Orthorhombic Ta6CrMo5 from first principles

This crystal was built from Ta6WMo5 (Immm) by replacing W by Cr.

Method
The DFT code relaxed the cell in r2SCAN, with the DFT code's soft PAW datasets, plane waves to 500 eV, Gaussian smearing of 0.1 eV. A copy was also relaxed with PBEsol and the machine-learned potential MACE-MPA-0.

Computing times, on virtual CPUs of a shared AMD EPYC server
Method | k-points | One run
r2SCAN | 8×8×8 | 2.8 min on 1 CPU
PBEsol | 8×8×8 | 2.2 min on 1 CPU
r2SCAN+rVV10 | 8×8×8 | 50 s on 2 CPUs
MACE-MPA-0 | n/a | under 1 s on 1 CPU
One run is the wall time to compute the 12-atom cell from scratch, at fixed geometry with those k-points, plus any analysis of its bands, orbitals and charges, which differs between methods.

The properties listed below are for a state with no moment on Cr. The density of states is a broadened average over interpolated bands, and can be 20% or more from the value at the Fermi level itself.

Structure
The crystal is orthorhombic (Immm). Its primitive cell in POSCAR format:
Ta6CrMo5
1.0
-4.5179 0 0
0 6.3914 0
2.2589 -3.1957 -6.7864
Mo Ta Cr
5 6 1
Direct
0.5 0.5 0
0.8345 0.8345 0.6689
0.1655 0.1655 0.3311
0.1666 0.6666 0.3331
0.8334 0.3334 0.6669
0 0.2461 0
0 0.7539 0
0.665 0.917 0.3301
0.335 0.083 0.6699
0.665 0.4131 0.3301
0.335 0.5869 0.6699
0.5 0 0

Properties
Property | r2SCAN | PBEsol | MACE-MPA-0
Formation energy (eV/atom) | −0.131 | −0.148 | −0.156
Volume per atom (Å³) | 16.33 | 16.02 | 16.61
Bulk modulus (GPa) | 238 | 244 | 275
Density of states within 0.4 eV of E_F (states/eV per atom) | 0.81 | 0.79 | n/a
Shear modulus (GPa) | 72 | 84 | 85
Debye temperature from elasticity (K) | 304 | 326 | 330
Highest phonon at Γ (cm⁻¹) | n/a | 251 | 239

It has no band gap in r2SCAN, and the states at the Fermi level are mainly Mo d and Ta d.

Stability
At 0 K, PBEsol finds no imaginary vibration at the zone centre.